Orthorhombic TlCdI3 from first principles

This crystal was built from TlGeI3 (Cmcm; itself made from TlPbI3 by substitution) by replacing Ge by Cd.

We optimised the atoms and lattice with plane-wave r2SCAN in our DFT code, keeping the symmetry. We then ran the hybrid HSE06@PBE (GPAW) on the result. For comparison we relaxed it with PBE (VASP).

Computing times, on virtual CPUs of a shared Intel Xeon (Granite Rapids) server
Method | k-points | One run
r2SCAN (our DFT code) | 6×6×2 | 2.9 min on 2 CPUs
r2SCAN (VASP) | 6×6×2 | not given
PBE (VASP) | 6×6×2 | not given
TPSS (VASP) | 6×6×2 | not given
HSE06@PBE (GPAW) | 3×3×1 | not given
One run is the wall time to compute the 10-atom cell from scratch, at fixed geometry with those k-points, plus any analysis of its bands, orbitals and charges, which differs between methods.

The HSE06@PBE k-mesh misses a band edge, which was reached by a step of 0.23 eV along the r2SCAN bands. Spin-orbit coupling is left out of the properties listed below, though the crystal holds I and Tl. The formation energy's elemental references include the I2 molecule. In r2SCAN, the valence edge lies off the points of symmetry and was only roughly located, which at times puts the hole mass 10% or more off.

data_TlCdI3
_symmetry_space_group_name_H-M 'Cmcm'
_symmetry_Int_Tables_number 63
_cell_length_a 4.395
_cell_length_b 14.888
_cell_length_c 11.457
_cell_angle_alpha 90
_cell_angle_beta 90
_cell_angle_gamma 90
loop_
_atom_site_label
_atom_site_fract_x
_atom_site_fract_y
_atom_site_fract_z
Cd1 0 0 0
I1 0 0.0645 0.25
I2 0 0.3663 0.0476
Tl1 0 0.7412 0.25

Tl has 8 I at 3.43 to 3.77 Å; Cd has 6 I at 3.01 to 3.02 Å.

At 0 K, the machine-learned potential PET-MAD-S 1.6 finds no imaginary vibration in a supercell of 40 atoms.

Property | Method and value
Band gap (eV) | r2SCAN gives 2.49, HSE06@PBE gives 2.85, PBE gives 2.07
Formation energy (eV/atom) | r2SCAN gives −0.872, PBE gives −0.712
Volume per atom (Å³) | r2SCAN gives 37.49, PBE gives 38.89
Harmonic-mean hole mass (m_e) | r2SCAN gives 0.90

In r2SCAN the gap is indirect; the valence edge is mainly I p; the conduction edge is mainly Cd s and I p. LDA in our DFT code disagrees on the volume per atom, giving 33.39 Å³.